Computed properties of Mg3ZnIn (C2/m)

The starting structure is a calculated one from the Alexandria database (agm005855320).

Method
PBEsol: plane-wave DFT (our DFT code), gave the structure
PET-OMat-S: machine-learned potential, relaxed for itself

Computing times, on virtual CPUs of a shared AMD EPYC server
Method | k-points | One run
PBEsol (our DFT code) | 7×7×3 | 39 s on 1 CPU
SCAN+rVV10 (VASP) | 7×7×3 | not given
r2SCAN (VASP) | 7×7×3 | not given
HSE06 (our DFT code) | 7×7×3 | 1.6 min on 4 CPUs
PET-OMat-S | n/a | under 1 s on 1 CPU
One run is the wall time to compute the 10-atom cell from scratch, at fixed geometry with those k-points, plus any analysis of its bands, orbitals and charges, which differs between methods.

PBEsol: This metal's shear constants change too much with the k-mesh or smearing to give. The density of states is a broadened average over interpolated bands, and can be 20% or more from the value at the Fermi level itself.

Structure
The crystal is monoclinic, C2/m (No. 12), with a = 9.998 Å, b = 4.412 Å, c = 9.322 Å, β = 93.0°. Its sites are Mg 4i (0.039, 0, 0.341), 4i (0.726, 0, 0.216), 4i (0.415, 0, 0.125); Zn 4i (0.120, 0, 0.058); In 4i (0.347, 0, 0.442).

Stability
At 0 K, PBEsol finds no imaginary vibration at the zone centre.

Properties
Property | Method and value
Formation energy (eV/atom) | PBEsol gives −0.066, PET-OMat-S gives −0.063
Volume per atom (Å³) | PBEsol gives 20.53, PET-OMat-S gives 21.29
Bulk modulus (GPa) | PBEsol gives 46, PET-OMat-S gives 40
Density of states at E_F (states/eV per atom) | PBEsol gives 0.34
Highest phonon at Γ (cm⁻¹) | PBEsol gives 264, PET-OMat-S gives 253

It has no band gap in PBEsol. It has none in HSE06 either. With 10×10×4 k-points in place of 7×7×3, PBEsol gives a density of states at E_F of 0.38 states/eV per atom.